Relaxed structures: SrZrO3

Hydrostatic pressure was applied to SrZrO3. The atoms and the lattice relaxed at each pressure.

SrZrO3 (Cmcm), unstable to distortion according to a learned potential, relaxed in r2SCAN (VASP):
{"group": "Cmcm", "cell": {"a": 8.184, "b": 8.277, "c": 8.247}, "sites": [["O", "8e", 0.2098, 0, 0], ["O", "8f", 0, 0.2872, 0.5443], ["O", "8g", 0.2038, 0.2546, 0.25], ["Sr", "4c", 0, 0.0064, 0.75], ["Sr", "4c", 0, 0.4886, 0.25], ["Zr", "8d", 0.25, 0.25, 0]]}

SrZrO3 (Cmcm), at 2.5 GPa, relaxed in r2SCAN (VASP):
{"group": "Cmcm", "cell": {"a": 8.137, "b": 8.241, "c": 8.205}, "sites": [["O", "8e", 0.2091, 0, 0], ["O", "8f", 0, 0.2877, 0.5456], ["O", "8g", 0.2025, 0.2543, 0.25], ["Sr", "4c", 0, 0.0068, 0.75], ["Sr", "4c", 0, 0.4884, 0.25], ["Zr", "8d", 0.25, 0.25, 0]]}

SrZrO3 (Cmcm), at 2.5 GPa, relaxed in PBEsol (VASP):
{"group": "Cmcm", "cell": {"a": 8.093, "b": 8.202, "c": 8.163}, "sites": [["O", "8e", 0.2075, 0, 0], ["O", "8f", 0, 0.2889, 0.5475], ["O", "8g", 0.2003, 0.2542, 0.25], ["Sr", "4c", 0, 0.0065, 0.75], ["Sr", "4c", 0, 0.4878, 0.25], ["Zr", "8d", 0.25, 0.25, 0]]}

SrZrO3 (Cmcm), at 5 GPa, relaxed in r2SCAN (VASP):
{"group": "Cmcm", "cell": {"a": 8.093, "b": 8.208, "c": 8.165}, "sites": [["O", "8e", 0.2086, 0, 0], ["O", "8f", 0, 0.288, 0.547], ["O", "8g", 0.2012, 0.2539, 0.25], ["Sr", "4c", 0, 0.0072, 0.75], ["Sr", "4c", 0, 0.4882, 0.25], ["Zr", "8d", 0.25, 0.25, 0]]}

SrZrO3 (Cmcm), at 5 GPa, relaxed in PBEsol (VASP):
{"group": "Cmcm", "cell": {"a": 8.048, "b": 8.17, "c": 8.122}, "sites": [["O", "8e", 0.2071, 0, 0], ["O", "8f", 0, 0.289, 0.549], ["O", "8g", 0.1989, 0.2538, 0.25], ["Sr", "4c", 0, 0.0069, 0.75], ["Sr", "4c", 0, 0.4876, 0.25], ["Zr", "8d", 0.25, 0.25, 0]]}

SrZrO3 (Cmcm), at 7.5 GPa, relaxed in r2SCAN (VASP):
{"group": "Cmcm", "cell": {"a": 8.052, "b": 8.179, "c": 8.127}, "sites": [["O", "8e", 0.2084, 0, 0], ["O", "8f", 0, 0.2882, 0.5484], ["O", "8g", 0.1998, 0.2536, 0.25], ["Sr", "4c", 0, 0.0076, 0.75], ["Sr", "4c", 0, 0.488, 0.25], ["Zr", "8d", 0.25, 0.25, 0]]}

SrZrO3 (Cmcm), at 7.5 GPa, relaxed in PBEsol (VASP):
{"group": "Cmcm", "cell": {"a": 8.006, "b": 8.141, "c": 8.083}, "sites": [["O", "8e", 0.2068, 0, 0], ["O", "8f", 0, 0.2892, 0.5504], ["O", "8g", 0.1975, 0.2534, 0.25], ["Sr", "4c", 0, 0.0074, 0.75], ["Sr", "4c", 0, 0.4874, 0.25], ["Zr", "8d", 0.25, 0.25, 0]]}
